Relaxed structures: NbCo3Al2

Films of NbCo3Al2 were cut with (110) or (101) faces. Each has the bulk's composition, and bare surfaces. Indices refer to the conventional cell of the ordered crystal (P4/mmm). On the cubic axes of the simpler crystal in which Al and Nb aren't told apart, (110) is of the type {110} and (101) is of the type {310}. The in-plane lattice was held at the bulk's, and all atoms relaxed.

NbCo3Al2 (P4/mmm), relaxed in r2SCAN+rVV10:
{"group": "P4/mmm", "cell": {"a": 2.776, "c": 9.382}, "sites": [["Al", "2g", 0, 0, 0.3452], ["Co", "1d", 0.5, 0.5, 0.5], ["Co", "2h", 0.5, 0.5, 0.1931], ["Nb", "1a", 0, 0, 0]]}

The (110) surface of NbCo3Al2 (P4/mmm), 7.8 Å film, relaxed in r2SCAN:
24
Lattice="9.4009 0 0 0 3.9347 0 0 0 18.8866" pbc="T T F"
Nb 0 1.967 6.329
Al 3.172 1.967 6.38
Al 6.229 1.967 6.38
Co 1.686 0 6.619
Co 4.7 0 6.556
Co 7.715 0 6.619
Nb 0 0 8.433
Co 1.726 1.967 8.44
Co 4.7 1.967 8.439
Co 7.675 1.967 8.44
Al 3.236 0 8.465
Al 6.165 0 8.465
Co 1.726 0 10.446
Co 4.7 0 10.448
Co 7.675 0 10.446
Al 3.236 1.967 10.421
Al 6.165 1.967 10.421
Nb 0 1.967 10.453
Co 1.686 1.967 12.267
Co 4.7 1.967 12.33
Co 7.715 1.967 12.267
Al 3.172 0 12.507
Al 6.229 0 12.507
Nb 0 0 12.557

The (110) surface of NbCo3Al2 (P4/mmm), 7.8 Å film, relaxed in PBEsol:
24
Lattice="9.3803 0 0 0 3.9244 0 0 0 18.8866" pbc="T T F"
Nb 0 1.962 6.371
Al 3.166 1.962 6.368
Al 6.214 1.962 6.368
Co 1.667 0 6.627
Co 4.69 0 6.566
Co 7.713 0 6.627
Co 1.711 1.962 8.432
Co 4.69 1.962 8.436
Co 7.669 1.962 8.432
Nb 0 0 8.451
Al 3.224 0 8.47
Al 6.157 0 8.47
Nb 0 1.962 10.435
Al 3.224 1.962 10.416
Al 6.157 1.962 10.416
Co 1.711 0 10.454
Co 4.69 0 10.451
Co 7.669 0 10.454
Co 1.667 1.962 12.26
Co 4.69 1.962 12.321
Co 7.713 1.962 12.26
Nb 0 0 12.516
Al 3.166 0 12.519
Al 6.214 0 12.519

The (110) surface of NbCo3Al2 (P4/mmm), 7.8 Å film, relaxed in r2SCAN+rVV10:
24
Lattice="9.3814 0 0 0 3.9256 0 0 0 18.8866" pbc="T T F"
Nb 0 1.963 6.322
Al 3.164 1.963 6.378
Al 6.217 1.963 6.378
Co 1.678 0 6.623
Co 4.691 0 6.562
Co 7.703 0 6.623
Nb 0 0 8.433
Co 1.718 1.963 8.441
Co 4.691 1.963 8.44
Co 7.664 1.963 8.441
Al 3.227 0 8.468
Al 6.154 0 8.468
Co 1.718 0 10.445
Co 4.691 0 10.446
Co 7.664 0 10.445
Al 3.227 1.963 10.419
Al 6.154 1.963 10.419
Nb 0 1.963 10.453
Co 1.678 1.963 12.264
Co 4.691 1.963 12.325
Co 7.703 1.963 12.264
Al 3.164 0 12.509
Al 6.217 0 12.509
Nb 0 0 12.565

The (101) surface of NbCo3Al2 (P4/mmm), 10.6 Å film, relaxed in r2SCAN:
24
Lattice="9.804 0 0 0 2.7822 0 0 0 22.8162" pbc="T T F"
Al 5.878 0 6.564
Co 1.117 1.391 6.744
Co 4.14 1.391 7.4
Nb 9.09 0 7.532
Co 6.923 1.391 8.204
Al 2.365 0 8.266
Al 5.105 0 9.136
Co 0.576 1.391 9.277
Nb 8.202 0 10.13
Co 3.307 1.391 10.064
Co 6.048 1.391 10.884
Al 1.556 0 11.007
Al 4.303 0 11.809
Co 9.616 1.391 11.932
Nb 7.462 0 12.686
Co 2.553 1.391 12.753
Co 5.284 1.391 13.539
Al 0.755 0 13.68
Al 3.495 0 14.55
Co 8.741 1.391 14.612
Nb 6.574 0 15.284
Co 1.72 1.391 15.416
Co 4.743 1.391 16.072
Al 9.786 0 16.253

The (101) surface of NbCo3Al2 (P4/mmm), 10.6 Å film, relaxed in PBEsol:
24
Lattice="9.7821 0 0 0 2.7749 0 0 0 22.8162" pbc="T T F"
Al 5.89 0 6.571
Co 1.11 1.387 6.739
Co 4.143 1.387 7.397
Nb 9.079 0 7.541
Co 6.93 1.387 8.221
Al 2.36 0 8.259
Al 5.101 0 9.141
Co 0.562 1.387 9.277
Nb 8.191 0 10.134
Co 3.299 1.387 10.061
Co 6.053 1.387 10.888
Al 1.55 0 11.007
Al 4.297 0 11.809
Co 9.577 1.387 11.928
Nb 7.438 0 12.683
Co 2.548 1.387 12.756
Co 5.285 1.387 13.539
Al 0.746 0 13.675
Al 3.487 0 14.558
Co 8.699 1.387 14.595
Nb 6.55 0 15.276
Co 1.704 1.387 15.419
Co 4.737 1.387 16.077
Al 9.739 0 16.246

The (101) surface of NbCo3Al2 (P4/mmm), 10.6 Å film, relaxed in r2SCAN+rVV10:
24
Lattice="9.7835 0 0 0 2.7758 0 0 0 22.8162" pbc="T T F"
Al 5.868 0 6.564
Co 1.121 1.388 6.748
Co 4.13 1.388 7.405
Nb 9.07 0 7.537
Co 6.908 1.388 8.21
Al 2.359 0 8.273
Al 5.094 0 9.139
Co 0.574 1.388 9.281
Nb 8.185 0 10.132
Co 3.301 1.388 10.067
Co 6.037 1.388 10.885
Al 1.552 0 11.007
Al 4.296 0 11.809
Co 9.594 1.388 11.931
Nb 7.446 0 12.684
Co 2.547 1.388 12.75
Co 5.273 1.388 13.535
Al 0.753 0 13.678
Al 3.488 0 14.543
Co 8.723 1.388 14.606
Nb 6.561 0 15.28
Co 1.718 1.388 15.412
Co 4.727 1.388 16.068
Al 9.763 0 16.252
